Tetragonal CaGa2Te4 from first principles

This crystal was derived from MgGa2Te4 (P-42m) by replacing Mg by Ca.

Method
Structure relaxed by r2SCAN in the program VASP. Also run on that structure: the hybrid HSE06 (VASP). Relaxed separately: PBEsol (VASP) and the machine-learned potential PET-MAD-S 1.6.

Computing times, on virtual CPUs of a shared Intel Xeon server
Method | k-points | One run
r2SCAN (VASP) | 6×6×6 | not given
PBEsol (VASP) | 6×6×6 | not given
MS2 (GPAW) | 6×6×6 | 4.6 min on 8 CPUs
HSE06 (VASP) | 6×6×6 | not given
HSEsol (VASP) | 4×4×3 | not given
HSE06+BSE (VASP) | 5×5×5 | not given
PET-MAD-S 1.6 | n/a | under 1 s on 1 CPU
One run is the wall time to compute the 7-atom cell from scratch, at fixed geometry with those k-points, plus any analysis of its bands, orbitals and charges, which differs between methods. HSE06 (VASP) takes its exact exchange from every second k-point along each axis. The time of a method with +BSE in its name includes its semilocal bands and screening, but not the run whose gap it borrows.

A machine-learned potential finds that this structure, once disturbed, distorts and gains at least 27 meV per atom. Spin-orbit coupling is left out of the properties listed below, though the crystal holds Te. Optical values are for the mean permittivity over polarisations, from direct transitions, broadened by 0.1 eV or more, and lack excitons, local fields and phonons. They have a k-mesh of their own (10×10×10), which can leave them a few per cent off. For HSE06 they come from the transitions of r2SCAN, all moved by the difference between the direct gaps, which can jump by a few tenths of an eV where that gap changes its k-point or its bands. The onset of absorption is not the band gap. In tests on known crystals, it was typically 23% too low in PBEsol and 8% too low in r2SCAN, but 9% too high with the hybrid HSE06. In tests on transparent crystals, the index at 589 nm was typically 11% too high in PBEsol and 6% too high in r2SCAN, and 3 or 4% off with the hybrid HSE06.

Structure
The crystal is tetragonal (P-42m). Its primitive cell in POSCAR format:
CaGa2Te4
1.0
5.9858 0 0
0 5.9858 0
0 0 7.2198
Ca Ga Te
1 2 4
Direct
0 0 0
0.5 0 0.5
0 0.5 0.5
0.2694 0.2694 0.2803
0.2694 0.7306 0.7197
0.7306 0.7306 0.2803
0.7306 0.2694 0.7197

Ca has 4 Te at 3.05 Å; Ga has 4 Te at 2.65 Å.

Properties
Property | r2SCAN | HSE06 | PBEsol | PET-MAD-S 1.6
Band gap (eV) | 0.81 | 1.26 | 0.46 | n/a
Formation energy (eV/atom) | −0.701 | n/a | −0.515 | −0.715
Volume per atom (Å³) | 36.96 | n/a | 35.84 | 36.66
Onset of strong absorption (10 per μm), in eV | 2.58 | 2.90 | 2.15 | n/a
Reflectance at 589 nm (%) | 25.0 | 23.4 | 30.2 | n/a
Refractive index at 589 nm | 2.99 | 2.86 | 3.37 | n/a

In r2SCAN the gap is indirect; the valence edge is mainly Te p; the conduction edge is mainly Ga s, Te s and Te p.

Stability
At 0 K, PBEsol finds no imaginary vibration at the zone centre.